Computed properties of Pb6Sn6S8Te3Se (Cm)

Pb6Sn6S8Te3Se was modelled from Pb3Sn3S4Se2 (P3m1; itself made from PbS by substitution) by replacing 75% of the Se by Te in an ordered pattern.

Our DFT code relaxed the cell in PBEsol, with our DFT code's soft PAW datasets, plane waves to 420 eV, Gaussian smearing of 0.02 eV. A copy was also relaxed with the machine-learned potential PET-OMAD-S.

Computing times, on virtual CPUs of a shared AMD EPYC server
Method | k-points | One run
PBEsol (our DFT code) | 5×5×5 | 2.4 min on 4 CPUs
r2SCAN (VASP) | 5×5×5 | not given
MS-B86bl (VASP) | 5×5×5 | not given
HSE06 (our DFT code) | 3×3×3 | 2.1 min on 6 CPUs
HISS+SOC (our DFT code) | 3×3×3 | 7.8 min on 16 CPUs
PET-OMAD-S | n/a | under 1 s on 1 CPU
One run is the wall time to compute the 24-atom cell from scratch, at fixed geometry with those k-points, plus any analysis of its bands, orbitals and charges, which differs between methods.

The formation energy's elemental references include the S8 molecule.

data_Pb6Sn6S8Te3Se
_symmetry_space_group_name_H-M 'Cm'
_symmetry_Int_Tables_number 8
_cell_length_a 41.957
_cell_length_b 4.227
_cell_length_c 7.32
_cell_angle_alpha 90
_cell_angle_beta 99.98
_cell_angle_gamma 90
loop_
_atom_site_label
_atom_site_fract_x
_atom_site_fract_y
_atom_site_fract_z
S1 0.5401 0 0.8782
S2 0.0423 0 0.3776
S3 0.1229 0 0.125
S4 0.6222 0 0.6266
S5 0.204 0 0.8726
S6 0.7037 0 0.374
S7 0.3786 0 0.3826
S8 0.876 0 0.8771
Te1 0.7935 0 0.1293
Te2 0.2942 0 0.6284
Se1 0.4594 0 0.1291
Te3 0.9594 0 0.6269
Sn1 0.0039 0 0.0078
Sn2 0.5047 0 0.4904
Sn3 0.3399 0 0.0065
Sn4 0.8411 0 0.5041
Sn5 0.9172 0 0.2371
Sn6 0.4148 0 0.7512
Pb1 0.0824 0 0.7498
Pb2 0.5832 0 0.2459
Pb3 0.6638 0 0.9951
Pb4 0.1635 0 0.4971
Pb5 0.2442 0 0.2442
Pb6 0.7449 0 0.7433

At 0 K, PET-OMAD-S finds no imaginary vibration in a supercell of 48 atoms. Its PBEsol energy of mixing from Pb3Sn3S4Se2 and Pb3Sn3S4Te2 in the P3m1 structure is +3 meV/atom.

Method | Formation energy (eV/atom) | Volume per atom (Å³) | Bulk modulus (GPa)
PBEsol | −0.455 | 26.64 | n/a
PET-OMAD-S | −0.448 | 26.66 | 50